Relaxed structures: PdTaNbS6

Sheets with different numbers of layers were taken from layered PdTaNbS6, stacked as in the bulk. Each sheet stands free in vacuum, and its atoms and in-plane lattice relaxed.

A sheet of PdTaNbS6 (Cm), 1 layer, relaxed in PBE+D3(BJ) (VASP):
9
Lattice="9.1802 -0.0064 0 -0.5702 3.1913 0 0 0 16.6274" pbc="T T F"
S 1.424 0.254 6.471
S 4.328 0.773 7.017
S 6.686 2.841 7.023
Ta 2.38 2.072 7.861
Pd 8.603 3.184 8.312
Nb 6.237 1.114 8.762
S 1.925 0.344 9.593
S 4.282 2.412 9.597
S 7.186 2.93 10.155

A sheet of PdTaNbS6 (Cm), 2 layers, relaxed in PBE+D3(BJ) (VASP):
18
Lattice="9.1913 -0.0037 0 -0.5699 3.1899 0 0 0 22.3102" pbc="T T F"
S 1.414 0.253 6.457
S 4.32 0.772 6.989
S 6.694 2.842 6.996
Ta 2.378 2.071 7.84
Pd 8.605 3.183 8.298
Nb 6.228 1.113 8.729
S 1.922 0.343 9.568
S 4.279 2.41 9.572
S 7.169 2.927 10.116
S 0.126 1.668 12.194
S 5.946 1.062 12.729
S 3.018 2.185 12.726
Ta 1.646 0.294 13.578
Pd 7.868 1.406 14.009
Nb 4.928 2.526 14.465
S 3.547 0.634 15.308
S 0.604 1.754 15.303
S 6.452 1.153 15.852
